Relaxed structures: Ba3Mg2

Films of Ba3Mg2 were cut with (110) or (101) faces. Each has the bulk's composition, and bare surfaces. The in-plane lattice was held at the bulk's, and all atoms relaxed.

Ba3Mg2 (P4/mmm), relaxed in r2SCAN+SOC:
{"group": "P4/mmm", "cell": {"a": 4.367, "c": 24.64}, "sites": [["Ba", "1a", 0, 0, 0], ["Ba", "1d", 0.5, 0.5, 0.5], ["Ba", "2g", 0, 0, 0.1797], ["Ba", "2g", 0, 0, 0.3567], ["Mg", "2h", 0.5, 0.5, 0.0887], ["Mg", "2h", 0.5, 0.5, 0.2698]]}

The (110) surface of Ba3Mg2 (P4/mmm), 9.1 Å film, relaxed in r2SCAN+SOC:
30
Lattice="24.6349 0 0 0 6.1769 0 0 0 19.0484" pbc="T T F"
Ba 12.317 0 6.349
Ba 4.51 3.088 6.431
Ba 8.852 3.088 6.445
Ba 15.782 3.088 6.445
Ba 20.125 3.088 6.431
Ba 0 3.088 6.473
Mg 6.714 0 6.63
Mg 17.921 0 6.63
Mg 2.251 0 6.697
Mg 22.384 0 6.697
Ba 0 0 9.524
Ba 4.529 0 9.524
Ba 8.896 0 9.524
Ba 15.739 0 9.524
Ba 20.105 0 9.524
Mg 2.241 3.088 9.524
Mg 6.727 3.088 9.524
Ba 12.317 3.088 9.524
Mg 17.908 3.088 9.524
Mg 22.394 3.088 9.524
Mg 2.251 0 12.351
Mg 6.714 0 12.418
Mg 17.921 0 12.418
Mg 22.384 0 12.351
Ba 0 3.088 12.575
Ba 4.51 3.088 12.618
Ba 8.852 3.088 12.603
Ba 15.782 3.088 12.603
Ba 20.125 3.088 12.618
Ba 12.317 0 12.7

The (101) surface of Ba3Mg2 (P4/mmm), 8.4 Å film, relaxed in r2SCAN:
20
Lattice="25.0289 0 0 0 4.3682 0 0 0 20.6581" pbc="T T F"
Ba 15.536 0 6.451
Mg 2.581 2.184 6.821
Ba 20.016 0 7.176
Mg 5.716 2.184 7.509
Ba 24.497 0 8.165
Ba 11.677 2.184 8.197
Mg 17.361 2.184 8.673
Ba 3.533 0 9.537
Mg 21.895 2.184 9.675
Ba 7.772 0 9.993
Ba 14.882 0 10.665
Mg 0.759 2.184 10.983
Ba 19.121 0 11.121
Mg 5.293 2.184 11.985
Ba 23.186 0 12.493
Ba 10.977 2.184 12.461
Mg 16.938 2.184 13.149
Ba 2.638 0 13.482
Mg 20.073 2.184 13.837
Ba 7.118 0 14.207

The (101) surface of Ba3Mg2 (P4/mmm), 8.4 Å film, relaxed in PBEsol:
20
Lattice="24.0537 0 0 0 4.2765 0 0 0 20.6581" pbc="T T F"
Ba 14.743 0 6.407
Mg 2.62 2.138 6.956
Ba 19.185 0 7.171
Mg 5.789 2.138 7.712
Ba 11.04 2.138 8.141
Ba 23.579 0 8.198
Mg 16.549 2.138 8.616
Ba 3.534 0 9.615
Mg 20.987 2.138 9.688
Ba 7.67 0 10.181
Ba 14.101 0 10.477
Ba 18.238 0 11.044
Mg 0.784 2.138 10.97
Mg 5.222 2.138 12.042
Ba 22.246 0 12.46
Ba 10.731 2.138 12.517
Mg 15.983 2.138 12.946
Ba 2.586 0 13.487
Mg 19.151 2.138 13.702
Ba 7.029 0 14.251

The (101) surface of Ba3Mg2 (P4/mmm), 8.4 Å film, relaxed in r2SCAN+SOC:
20
Lattice="25.019 0 0 0 4.3678 0 0 0 20.6581" pbc="T T F"
Ba 15.529 0 6.452
Mg 2.58 2.184 6.821
Ba 20.008 0 7.177
Mg 5.713 2.184 7.506
Ba 24.487 0 8.166
Ba 11.672 2.184 8.198
Mg 17.353 2.184 8.675
Ba 3.532 0 9.535
Mg 21.884 2.184 9.675
Ba 7.769 0 9.991
Ba 14.876 0 10.667
Mg 0.761 2.184 10.983
Ba 19.113 0 11.123
Mg 5.292 2.184 11.984
Ba 23.178 0 12.492
Ba 10.973 2.184 12.46
Mg 16.933 2.184 13.152
Ba 2.638 0 13.481
Mg 20.066 2.184 13.837
Ba 7.116 0 14.206
